Crystal record: Ba2NiCo2O6 (R-3m)

The starting structure is that of Ba2MgB2O6 (R-3m), with Mg replaced by Ni, and B replaced by Co.

Method
VASP relaxed the atoms and the lattice in PBE+U, with PBE PAW potentials (O, Co, Ni_pv, Ba_sv_GW), a 520 eV cutoff, Gaussian smearing of 0.05 eV, U = 3.32 eV on Co d, U = 6.2 eV on Ni d and 5×5×5 k-points along the computed cell's own vectors. r2SCAN was run once at that geometry, with no U, from the same starting spins. The spins are collinear and spin–orbit coupling is left out, so no moment has an orbital part. An atom's moment is the part within a sphere round it, so the atoms' moments needn't add up to the cell's. In a test, such moments on V to Ni lay typically 0.2 to 0.4 μB from measured ordered moments. In a test, a search of spin orders like the one below ended with antiparallel spins for three in four known antiferromagnets, and with parallel ones for seven in eight ferromagnets.

Computing times, on virtual CPUs of a shared server
Method | k-points | Work | Runs | Total CPU time
PBE+U (VASP) | 5×5×5 | 1 cell of 22 atoms, relaxed | 29 | 40 h
r2SCAN (VASP) | 5×5×5 | 1 cell of 22 atoms, fixed geometry | 1 | 2 h
A total includes any relaxation, mostly from another method's geometry, and further runs for band edges, spin states, other properties or references, whose cells and meshes can differ.

A machine-learned potential finds that the relaxed structure, once disturbed, distorts and gains about 9 meV per atom or more. The PBE+U formation energy is against the pure elements, each relaxed by the same method but with no U on Co or Ni. It includes the fitted corrections of Wang et al. (2021) that the Materials Project uses: −0.687 eV for each O, −1.638 eV for each Co and −2.541 eV for each Ni. In a test on known compounds, such values lay typically 0.05 eV per atom from measured enthalpies, and over 0.18 in one case of ten. It doesn't show whether the crystal is stable against other compounds.

Structure
The crystal is trigonal (R-3m). Its 22-atom cell in JSON:
{"lattice_angstrom": [[5.8711, 0.0, 0.0], [2.9355, 5.0845, 0.0], [0.0, 3.3897, 10.9542]], "species": ["O", "O", "O", "O", "O", "O", "O", "O", "O", "O", "O", "O", "Co", "Co", "Co", "Co", "Ni", "Ni", "Ba", "Ba", "Ba", "Ba"], "fractional": [[0.8604, 0.7595, 0.6205], [0.38, 0.7595, 0.6205], [0.38, 0.2399, 0.6205], [0.12, 0.7601, 0.8795], [0.12, 0.2405, 0.8795], [0.6396, 0.2405, 0.8795], [0.3604, 0.7595, 0.1205], [0.88, 0.7595, 0.1205], [0.88, 0.2399, 0.1205], [0.62, 0.7601, 0.3795], [0.62, 0.2405, 0.3795], [0.1396, 0.2405, 0.3795], [0.2921, 0.4158, 0.8763], [0.2079, 0.5842, 0.6237], [0.7921, 0.4158, 0.3763], [0.7079, 0.5842, 0.1237], [0.0, 0.0, 0.0], [0.5, 0.0, 0.5], [0.1091, 0.7818, 0.3273], [0.3909, 0.2182, 0.1727], [0.6091, 0.7818, 0.8273], [0.8909, 0.2182, 0.6727]]}

Spin moments in μB, in the same order of atoms:
PBE+U: −0.28 −0.28 −0.28 0.28 0.28 0.28 0.28 0.28 0.28 −0.28 −0.28 −0.28 2.84 −2.84 −2.84 2.84 −1.69 1.69 0.01 −0.01 −0.01 0.01
r2SCAN: −0.30 −0.30 −0.30 0.30 0.30 0.30 0.30 0.30 0.30 −0.30 −0.30 −0.30 2.75 −2.75 −2.75 2.75 −1.45 1.45 0.02 −0.02 −0.02 0.02

Results
Net spin moment of the 22-atom cell: PBE+U gives 0.00 μB, r2SCAN gives 0.00 μB
Formation energy: PBE+U gives −1.901 eV/atom
Volume: PBE+U gives 14.86 Å³ per atom

In PBE+U the state given has antiparallel spins that cancel, and a gap at the computed k-points. Its spins started with sizes of 4 μB on Co and 3 μB on Ni. The cell was doubled to hold this order. The crystal was first relaxed from a start with parallel spins, and two other patterns of signs were then tried at that geometry. The lower lay 107 meV per atom of Co or Ni below the first state, so it was relaxed in its turn and is the one given. The first had parallel spins, with a net moment of 20.00 μB for this cell. An order that wasn't tried may lie lower. The same was done from low starting moments on Co and Ni, which ended 69 meV per atom higher, with up to 1.7 μB on Co or Ni. The relaxation kept the symmetry of the atoms and their starting spins. Any distortions of under 0.02 Å were then averaged out.